Relaxed structures: ZrAuGa

Films of ZrAuGa with (110) faces were cut to different thicknesses. Each has the bulk's composition, and bare surfaces. Indices refer to the conventional cell of the ordered crystal (Pnma). The in-plane lattice was held at the bulk's, and all atoms relaxed.

ZrAuGa (Pnma), relaxed in PBEsol:
{"group": "Pnma", "cell": {"a": 6.694, "b": 4.021, "c": 7.854}, "sites": [["Au", "4c", 0.1476, 0.25, 0.44], ["Ga", "4c", 0.249, 0.25, 0.1249], ["Zr", "4c", 0.0306, 0.25, 0.8187]]}

ZrAuGa (Pnma), relaxed in r2SCAN+D3(BJ):
{"group": "Pnma", "cell": {"a": 6.723, "b": 4.028, "c": 7.86}, "sites": [["Au", "4c", 0.1479, 0.25, 0.4392], ["Ga", "4c", 0.25, 0.25, 0.1245], ["Zr", "4c", 0.0293, 0.25, 0.819]]}

The (110) surface of ZrAuGa (Pnma), 3.4 Å film, relaxed in r2SCAN:
12
Lattice="7.8839 0 0 0 7.8952 0 0 0 16.2357" pbc="T T F"
Ga 7.141 1.108 6.487
Au 6.505 3.971 6.687
Zr 7.879 6.418 7.404
Zr 1.858 1.411 7.561
Au 5.041 0.214 7.845
Ga 2.815 6.617 7.775
Au 2.037 4.161 8.39
Ga 4.263 2.669 8.46
Zr 5.22 5.359 8.675
Zr 7.083 2.47 8.832
Au 0.573 0.023 9.549
Ga 7.821 5.055 9.749

The (110) surface of ZrAuGa (Pnma), 3.4 Å film, relaxed in PBEsol:
12
Lattice="7.8086 0 0 0 7.854 0 0 0 16.2357" pbc="T T F"
Ga 7.052 1.108 6.479
Au 6.437 3.934 6.711
Zr 7.769 6.382 7.415
Zr 1.838 1.415 7.548
Ga 2.768 6.589 7.798
Au 4.99 0.206 7.858
Ga 4.242 2.662 8.438
Au 2.021 4.133 8.377
Zr 5.172 5.342 8.688
Zr 7.05 2.455 8.821
Au 0.573 0.007 9.524
Ga 7.767 5.035 9.756

The (110) surface of ZrAuGa (Pnma), 5.2 Å film, relaxed in r2SCAN:
18
Lattice="7.8839 0 0 0 7.8952 0 0 0 17.959" pbc="T T F"
Ga 2.981 6.921 6.974
Ga 7.036 1.036 7.156
Au 7.629 3.661 7.425
Zr 0.413 6.44 7.381
Au 2.519 4.421 7.586
Ga 4.424 2.731 7.976
Zr 1.795 1.376 8.055
Au 4.81 0.227 8.188
Zr 5.25 5.362 8.246
Zr 6.815 2.534 9.713
Au 7.255 7.668 9.772
Zr 2.386 6.519 9.904
Ga 7.641 5.164 9.983
Au 1.662 3.474 10.373
Au 4.437 4.235 10.534
Zr 3.768 1.456 10.578
Ga 5.03 6.859 10.803
Ga 1.2 0.974 10.985

The (110) surface of ZrAuGa (Pnma), 5.2 Å film, relaxed in PBEsol:
18
Lattice="7.8086 0 0 0 7.854 0 0 0 17.959" pbc="T T F"
Ga 2.945 6.893 6.959
Ga 6.973 1.054 7.158
Zr 0.385 6.411 7.405
Au 7.543 3.647 7.479
Au 2.477 4.416 7.625
Ga 4.388 2.732 7.974
Zr 1.778 1.362 8.085
Au 4.761 0.233 8.199
Zr 5.207 5.353 8.209
Zr 6.743 2.501 9.75
Au 7.189 7.621 9.76
Zr 2.363 6.492 9.874
Ga 7.562 5.122 9.985
Au 1.665 3.438 10.334
Au 4.407 4.207 10.48
Zr 3.756 1.443 10.555
Ga 4.977 6.8 10.801
Ga 1.196 0.96 11

The (110) surface of ZrAuGa (Pnma), 6.9 Å film, relaxed in r2SCAN:
24
Lattice="7.8839 0 0 0 7.8952 0 0 0 19.6823" pbc="T T F"
Zr 0.563 6.42 6.871
Ga 3.17 6.954 7.035
Ga 7.01 0.974 7.129
Au 7.821 3.429 7.217
Au 2.559 4.488 7.583
Zr 1.86 1.368 7.856
Au 4.763 0.38 8.537
Zr 5.277 5.452 8.516
Ga 4.236 2.889 8.55
Ga 0.023 5.004 9.174
Au 7.388 7.494 9.367
Zr 6.726 2.518 9.787
Zr 2.442 6.466 9.895
Au 1.78 3.547 10.315
Ga 1.261 1.057 10.509
Au 4.406 4.327 11.145
Ga 4.933 6.837 11.132
Zr 3.892 1.505 11.166
Zr 7.309 5.315 11.826
Au 6.61 0.54 12.1
Au 1.347 7.377 12.466
Ga 5.998 3.007 12.647
Ga 2.159 4.922 12.553
Zr 0.722 2.472 12.811

The (110) surface of ZrAuGa (Pnma), 6.9 Å film, relaxed in PBEsol:
24
Lattice="7.8086 0 0 0 7.854 0 0 0 19.6823" pbc="T T F"
Zr 0.514 6.397 6.898
Ga 3.119 6.922 7.039
Ga 6.888 0.977 7.141
Au 7.697 3.42 7.232
Au 2.497 4.468 7.609
Zr 1.804 1.352 7.871
Ga 4.185 2.869 8.548
Zr 5.216 5.425 8.508
Au 4.686 0.369 8.579
Ga 0.026 4.972 9.185
Au 7.3 7.45 9.373
Zr 6.664 2.502 9.796
Zr 2.417 6.429 9.886
Au 1.781 3.523 10.31
Ga 1.246 1.045 10.497
Au 4.395 4.296 11.103
Ga 4.896 6.796 11.134
Zr 3.865 1.498 11.175
Zr 7.277 5.279 11.811
Au 6.584 0.541 12.074
Ga 2.193 4.904 12.541
Au 1.384 7.347 12.451
Ga 5.962 2.995 12.644
Zr 0.758 2.47 12.784

The (110) surface of ZrAuGa (Pnma), 6.9 Å film, relaxed in r2SCAN+D3(BJ):
24
Lattice="7.8374 0 0 0 7.8598 0 0 0 19.6823" pbc="T T F"
Zr 0.532 6.394 6.857
Ga 3.138 6.926 7.027
Ga 6.932 0.971 7.123
Au 7.731 3.423 7.21
Au 2.524 4.464 7.582
Zr 1.824 1.364 7.86
Au 4.715 0.378 8.548
Zr 5.246 5.423 8.492
Ga 4.191 2.875 8.572
Ga 0.031 4.978 9.172
Au 7.339 7.458 9.36
Zr 6.683 2.505 9.792
Zr 2.432 6.435 9.891
Au 1.776 3.528 10.322
Ga 1.246 1.048 10.511
Au 4.399 4.307 11.134
Ga 4.924 6.805 11.111
Zr 3.869 1.493 11.19
Zr 7.29 5.294 11.822
Au 6.59 0.534 12.101
Au 1.383 7.353 12.473
Ga 2.182 4.901 12.56
Ga 5.977 2.996 12.655
Zr 0.745 2.464 12.825
